Computed properties of NiCrO4 (C2/m)

The starting structure is that of NiO2 (C2/m), with half of the Ni replaced by Cr in one ordered arrangement.

How was it computed?
The geometry is from PBE+D3(BJ) (VASP, 520 eV cutoff) under symmetry constraints. Single-point runs followed with LDA (Quantum ESPRESSO).

Computing times, on virtual CPUs of a shared server
Method | k-points | One run
PBE+D3(BJ) (VASP) | 13×13×8 | not given
LDA (Quantum ESPRESSO) | 13×13×8 | 2.8 min on 12 CPUs
One run is the wall time to compute the 6-atom cell from scratch, at fixed geometry with those k-points, plus any analysis of its bands, orbitals and charges, which differs between methods.

The density of states is a broadened average over interpolated bands, and can be 20% or more from the value at the Fermi level itself. PBE+D3(BJ) often misses the gap of magnetic compounds like this one. Bulk NiCrO4 was computed with parallel spins. At its relaxed geometry under PBE+D3(BJ), one antiparallel start ends about 65 meV per magnetic atom higher, and no other order was tried.

Where are the atoms?
The crystal is monoclinic (C2/m). Its primitive cell in fractional coordinates:
a, b, c = 2.859, 4.752, 4.938 Å; α, β, γ = 79.77°, 90°, 72.5°
O 0.8936 0.2127 0.6275
O 0.6067 0.7866 0.8689
O 0.3933 0.2134 0.1311
O 0.1064 0.7873 0.3725
Cr 0 0 0
Ni 0.5 0 0.5

What does the calculation predict?
Method | Formation energy (eV/atom) | Spin moment per atom (μB) | Volume per atom (Å³) | Density of states at E_F (states/eV per atom)
PBE+D3(BJ) | −1.187 | 0.33 | 10.48 | 0.44
LDA | n/a | 0.32 | n/a | 0.55

It has no band gap in PBE+D3(BJ), and the states at the Fermi level are mainly Cr d. Local-orbital LDA in the program SIESTA disagrees on the volume per atom, giving 9.49 Å³.

What has been measured?
A sample of this composition has been made, with a cell that fits Cmcm (Pernet et al., 1969).